Relaxed structures: NaKCl2

Films of NaKCl2 with (11-20) faces were cut to different thicknesses. Each has the bulk's composition, and bare surfaces. Indices refer to the conventional cell of the ordered crystal (R-3m). On the cubic axes of the simpler crystal in which Na and K aren't told apart, (11-20) is of the type {110}. The in-plane lattice was held at the bulk's, and all atoms relaxed.

The (11-20) surface of NaKCl2 (R-3m), 4.3 Å film, relaxed in PBE (VASP):
8
Lattice="7.4402 0.0011 0 -2.4276 6.9475 0 0 0 15.1267" pbc="T T F"
K -1.214 3.474 6.433
Cl 1.436 1.532 6.525
Cl 3.577 5.416 6.525
Na 3.72 0.001 7.139
Na 2.506 3.474 7.988
Cl 4.791 1.942 8.601
Cl 0.222 5.006 8.601
K 0 0 8.693

The (11-20) surface of NaKCl2 (R-3m), 6.4 Å film, relaxed in PBE (VASP):
12
Lattice="7.4402 0.0011 0 -2.4276 6.9475 0 0 0 17.2533" pbc="T T F"
K -1.214 3.474 6.373
Cl 1.548 1.677 6.532
Cl 3.464 5.272 6.532
Na 3.72 0.001 6.883
K 0 0 8.627
Cl 4.895 1.816 8.627
Na 2.506 3.474 8.627
Cl 0.118 5.132 8.627
Na 3.72 0.001 10.37
Cl 1.548 1.677 10.721
Cl 3.464 5.272 10.721
K -1.214 3.474 10.88

The (11-20) surface of NaKCl2 (R-3m), 8.5 Å film, relaxed in PBE (VASP):
16
Lattice="7.4402 0.0011 0 -2.4276 6.9475 0 0 0 19.38" pbc="T T F"
K -1.214 3.474 6.365
Cl 1.518 1.669 6.463
Cl 3.495 5.279 6.463
Na 3.72 0.001 6.949
Na 2.506 3.474 8.329
K 0 0 8.519
Cl 4.84 1.822 8.587
Cl 0.172 5.126 8.587
Cl 1.386 1.653 10.793
Cl 3.627 5.296 10.793
K -1.214 3.474 10.861
Na 3.72 0.001 11.051
Na 2.506 3.474 12.431
Cl 4.709 1.806 12.917
Cl 0.304 5.143 12.917
K 0 0 13.015

The (11-20) surface of NaKCl2 (R-3m), 10.6 Å film, relaxed in PBE (VASP):
20
Lattice="7.4402 0.0011 0 -2.4276 6.9475 0 0 0 21.5067" pbc="T T F"
K -1.214 3.474 6.379
Cl 1.515 1.695 6.505
Cl 3.497 5.254 6.505
Na 3.72 0.001 6.891
Na 2.506 3.474 8.495
K 0 0 8.561
Cl 4.854 1.766 8.589
Cl 0.158 5.183 8.589
Na 3.72 0.001 10.753
Cl 1.481 1.757 10.753
K -1.214 3.474 10.753
Cl 3.532 5.192 10.753
K 0 0 12.945
Cl 4.854 1.766 12.918
Cl 0.158 5.183 12.918
Na 2.506 3.474 13.012
Na 3.72 0.001 14.615
Cl 1.515 1.695 15.001
Cl 3.497 5.254 15.001
K -1.214 3.474 15.128
